Relaxed structures: Cu2ZnGeS4

One point defect at a time was put into Cu2ZnGeS4: S vacancy; Zn vacancy; Ge vacancy. The perfect cell has 32 atoms. Its lattice was held, and the atoms relaxed.

A neutral S vacancy in Cu2ZnGeS4 (I-42m), 32-atom cell, relaxed in PBEsol (VASP):
31
Lattice="-5.2571 -5.2571 0 -5.2571 5.2571 0 5.2571 0 -10.5365" pbc="T T T"
Zn -0.012 -0.012 -10.509
Ge -2.665 2.592 -10.525
Ge 2.593 2.593 -10.522
S -1.375 -1.375 -9.199
S -3.941 1.316 -9.175
S 1.324 1.324 -9.154
S -1.374 3.883 -9.199
Cu -0.095 -2.717 -7.914
Cu -2.717 -0.095 -7.914
Cu 2.619 -0.06 -7.869
Cu -0.06 2.619 -7.869
S 1.196 -1.334 -6.658
S -1.334 1.196 -6.658
S -1.271 -4.075 -6.584
S -4.075 -1.271 -6.584
Zn -2.201 3.056 -5.653
Zn -2.684 -2.684 -5.455
Ge 0.015 0.015 -5.262
Ge -4.937 0.32 -5.026
S -1.333 -1.333 -4.024
S -6.447 -1.19 -3.955
S -3.974 -3.974 -3.929
Cu -5.275 -2.619 -2.703
Cu -7.876 -0.018 -2.703
Cu -2.324 -0.305 -2.362
Cu -5.562 2.933 -2.362
S -1.337 1.375 -1.369
S -3.882 3.92 -1.369
S -3.959 -1.383 -1.347
S -6.641 1.298 -1.347
Zn -0.021 -0.021 -0.011

A neutral Zn vacancy in Cu2ZnGeS4 (I-42m), 32-atom cell, spin-polarized, relaxed in PBEsol (VASP):
{"group": "I-4m2", "cell": {"a": 7.435, "c": 21.073}, "sites": [["Cu", "16j", 0.2416, 0.2503, 0.8783], ["Ge", "4e", 0, 0, 0.2504], ["Ge", "4f", 0, 0.5, 0.505], ["S", "8i", 0, 0.2432, 0.1851], ["S", "8i", 0, 0.2438, 0.9412], ["S", "8i", 0, 0.2444, 0.6844], ["S", "8i", 0, 0.2586, 0.4364], ["Zn", "2b", 0, 0, 0.5], ["Zn", "2c", 0, 0.5, 0.25], ["Zn", "2d", 0, 0.5, 0.75]]}

A neutral Ge vacancy in Cu2ZnGeS4 (I-42m), 32-atom cell, spin-polarized, relaxed in PBEsol (VASP):
{"group": "I-4m2", "cell": {"a": 7.435, "c": 21.073}, "sites": [["Cu", "16j", 0.2381, 0.2519, 0.3789], ["Ge", "2a", 0, 0, 0], ["Ge", "2c", 0, 0.5, 0.25], ["Ge", "2d", 0, 0.5, 0.75], ["S", "8i", 0, 0.231, 0.4412], ["S", "8i", 0, 0.2459, 0.9362], ["S", "8i", 0, 0.2556, 0.185], ["S", "8i", 0, 0.2569, 0.6841], ["Zn", "4e", 0, 0, 0.2513], ["Zn", "4f", 0, 0.5, 0.0091]]}
